Relaxed structures: HfVSi

Films of HfVSi with (100) faces were cut to different thicknesses. Each has the bulk's composition, and bare surfaces. Indices refer to the conventional cell of the ordered crystal (P4/nmm). The in-plane lattice was held at the bulk's, and all atoms relaxed.

The (100) surface of HfVSi (P4/nmm), 3.6 Å film, relaxed in r2SCAN (VASP):
6
Lattice="3.6451 0 0 0 7.1437 0 0 0 14.8115" pbc="T T F"
Si 1.823 1.739 6.424
V 0 0.048 6.573
Hf 1.823 4.614 6.7
Hf 0 2.53 8.112
V 1.823 7.096 8.238
Si 0 5.404 8.387

The (100) surface of HfVSi (P4/nmm), 3.6 Å film, relaxed in PBEsol (GPAW):
6
Lattice="3.6325 0 0 0 7.1154 0 0 0 14.8115" pbc="T T F"
Si 1.816 1.72 6.398
V 0 0.005 6.576
Hf 1.816 4.583 6.716
Hf 0 2.532 8.096
V 1.816 7.11 8.236
Si 0 5.396 8.413

The (100) surface of HfVSi (P4/nmm), 5.4 Å film, relaxed in r2SCAN (VASP):
9
Lattice="3.6451 0 0 0 7.1437 0 0 0 16.623" pbc="T T F"
Si 1.823 1.756 6.448
Hf 1.823 4.633 6.556
V 0 7.123 6.578
Hf 0 2.571 8.312
Si 0 5.338 8.312
V 1.823 7.122 8.312
V 0 7.123 10.045
Hf 1.823 4.633 10.067
Si 1.823 1.756 10.175

The (100) surface of HfVSi (P4/nmm), 5.4 Å film, relaxed in PBEsol (GPAW):
9
Lattice="3.6325 0 0 0 7.1154 0 0 0 16.623" pbc="T T F"
Si 1.816 1.75 6.454
Hf 1.816 4.609 6.563
V 0 7.093 6.594
Hf 0 2.573 8.312
Si 0 5.316 8.312
V 1.816 7.096 8.312
V 0 7.093 10.029
Hf 1.816 4.609 10.06
Si 1.816 1.75 10.169

The (100) surface of HfVSi (P4/nmm), 7.2 Å film, relaxed in r2SCAN (VASP):
12
Lattice="3.6451 0 0 0 7.1437 0 0 0 18.4345" pbc="T T F"
Si 1.823 1.709 6.432
V 0 0.011 6.619
Hf 1.823 4.631 6.588
Hf 0 2.563 8.244
Si 0 5.326 8.347
V 1.823 7.093 8.332
V 0 0.051 10.102
Si 1.823 1.818 10.088
Hf 1.823 4.58 10.191
Hf 0 2.513 11.847
V 1.823 7.133 11.815
Si 0 5.435 12.003

The (100) surface of HfVSi (P4/nmm), 7.2 Å film, relaxed in PBEsol (GPAW):
12
Lattice="3.6325 0 0 0 7.1154 0 0 0 18.4345" pbc="T T F"
Si 1.816 1.688 6.433
Hf 1.816 4.603 6.599
V 0 7.094 6.634
Hf 0 2.557 8.24
V 1.816 7.064 8.342
Si 0 5.297 8.36
V 0 0.052 10.093
Si 1.816 1.818 10.074
Hf 1.816 4.559 10.195
V 1.816 0.022 11.801
Hf 0 2.512 11.836
Si 0 5.428 12.002

The (100) surface of HfVSi (P4/nmm), 9.1 Å film, relaxed in r2SCAN (VASP):
15
Lattice="3.6451 0 0 0 7.1437 0 0 0 20.246" pbc="T T F"
Si 1.823 1.727 6.43
Hf 1.823 4.629 6.567
V 0 7.133 6.582
Hf 0 2.579 8.262
Si 0 5.354 8.32
V 1.823 7.128 8.324
V 0 0.02 10.123
Si 1.823 1.799 10.123
Hf 1.823 4.568 10.123
Si 0 5.354 11.926
V 1.823 7.128 11.923
Hf 0 2.579 11.984
Hf 1.823 4.629 13.679
V 0 7.133 13.664
Si 1.823 1.727 13.816

The (100) surface of HfVSi (P4/nmm), 9.1 Å film, relaxed in PBEsol (GPAW):
15
Lattice="3.6325 0 0 0 7.1154 0 0 0 20.246" pbc="T T F"
Si 1.816 1.715 6.438
Hf 1.816 4.607 6.584
V 0 7.093 6.601
Hf 0 2.575 8.265
Si 0 5.333 8.332
V 1.816 7.105 8.337
V 0 0.025 10.123
Si 1.816 1.803 10.123
Hf 1.816 4.551 10.123
Si 0 5.333 11.914
V 1.816 7.105 11.909
Hf 0 2.575 11.981
V 0 7.093 13.645
Hf 1.816 4.607 13.662
Si 1.816 1.715 13.808
